Crystal record: SrCuGaSi2 (I-4m2)

The starting structure is a calculated one from the Alexandria database (agm005018502).

Method
We optimised the atoms and lattice with plane-wave r2SCAN in our DFT code, keeping the symmetry. For comparison we relaxed it with PBEsol (our DFT code) and the machine-learned potential MACE-MPA-0.

Computing times, on virtual CPUs of a shared AMD EPYC server
Method | k-points | One run
r2SCAN (our DFT code) | 9×9×9 | 44 s on 1 CPU
r2SCAN (VASP) | 9×9×9 | not given
PBEsol (our DFT code) | 9×9×9 | 35 s on 1 CPU
mBEEF (VASP) | 9×9×9 | not given
r2SCAN+SOC (our DFT code) | 9×9×9 | 95 s on 1 CPU
HSE06 (our DFT code) | 9×9×9 | 53 s on 6 CPUs
HSEsol (our DFT code) | 9×9×9 | 61 s on 6 CPUs
MACE-MPA-0 | n/a | under 1 s on 1 CPU
One run is the wall time to compute the 5-atom cell from scratch, at fixed geometry with those k-points, plus any analysis of its bands, orbitals and charges, which differs between methods.

The density of states is a broadened average over interpolated bands, and can be 20% or more from the value at the Fermi level itself.

Structure
The crystal is tetragonal (I-4m2). Its primitive cell in POSCAR format:
SrCuGaSi2
1.0
-4.2883 0 0
0 4.2883 0
2.1442 -2.1442 -5.0111
Si Cu Ga Sr
2 1 1 1
Direct
0.6196 0.6196 0.2391
0.3804 0.3804 0.7609
0.25 0.75 0.5
0.75 0.25 0.5
0 0 0

Stability
At 0 K, PBEsol finds it unstable, with imaginary vibration at the zone centre (down to 48i cm⁻¹).

Properties
Method | Formation energy (eV/atom) | Volume per atom (Å³) | Density of states at E_F (states/eV per atom) | Highest phonon at Γ (cm⁻¹)
r2SCAN | −0.345 | 18.43 | 0.18 | n/a
PBEsol | −0.362 | 18.00 | 0.20 | 411
MACE-MPA-0 | −0.323 | 18.58 | n/a | 347

It has no band gap in r2SCAN. It has none in HSE06 or HSEsol either.